Relaxed structures: Hf2ZrSnS8

In Hf2ZrSnS8, one Hf atom in 4 (site 2 of 2) was replaced by Ti, Ta or Bi. All runs used one cell of 24 atoms, in which the atoms and the lattice relaxed.

Ti substituting for Hf (site 2 of 2) in Hf2ZrSnS8 (P2/m), 1 in 4, relaxed in PBE+D3(BJ) (VASP):
{"group": "C2/m", "cell": {"a": 12.51, "b": 7.192, "c": 12.98, "beta": 117.93}, "sites": [["Hf", "2a", 0, 0, 0], ["Hf", "4e", 0.25, 0.25, 0], ["S", "4i", 0.0143, 0, 0.368], ["S", "4i", 0.0166, 0.5, 0.3696], ["S", "4i", 0.2217, 0.5, 0.1235], ["S", "4i", 0.2281, 0, 0.1266], ["S", "8j", 0.0214, 0.2578, 0.8774], ["S", "8j", 0.2324, 0.2494, 0.6305], ["Sn", "4i", 0.2488, 0, 0.4988], ["Ti", "2b", 0, 0.5, 0], ["Zr", "4h", 0, 0.2503, 0.5]]}

Ta substituting for Hf (site 2 of 2) in Hf2ZrSnS8 (P2/m), 1 in 4, spin-polarized, relaxed in PBE+D3(BJ) (VASP):
{"group": "C2/m", "cell": {"a": 12.492, "b": 7.169, "c": 13.03, "beta": 117.97}, "sites": [["Hf", "2a", 0, 0, 0], ["Hf", "4e", 0.25, 0.25, 0], ["S", "4i", 0.015, 0, 0.3684], ["S", "4i", 0.0168, 0.5, 0.3696], ["S", "4i", 0.2237, 0.5, 0.126], ["S", "4i", 0.2285, 0, 0.1266], ["S", "8j", 0.02, 0.2566, 0.8746], ["S", "8j", 0.2313, 0.2496, 0.6305], ["Sn", "4i", 0.2491, 0, 0.4991], ["Ta", "2b", 0, 0.5, 0], ["Zr", "4h", 0, 0.2502, 0.5]]}

Bi substituting for Hf (site 2 of 2) in Hf2ZrSnS8 (P2/m), 1 in 4, spin-polarized, relaxed in PBE+D3(BJ) (VASP):
{"group": "C2/m", "cell": {"a": 12.806, "b": 7.334, "c": 13.024, "beta": 118.36}, "sites": [["Bi", "2b", 0, 0.5, 0], ["Hf", "2a", 0, 0, 0], ["Hf", "4e", 0.25, 0.25, 0], ["S", "4i", 0.0163, 0.5, 0.3714], ["S", "4i", 0.0187, 0, 0.373], ["S", "4i", 0.2271, 0, 0.1253], ["S", "4i", 0.2392, 0.5, 0.1293], ["S", "8j", 0.0263, 0.2349, 0.8714], ["S", "8j", 0.2308, 0.25, 0.6277], ["Sn", "4i", 0.2484, 0.5, 0.499], ["Zr", "4h", 0, 0.2498, 0.5]]}
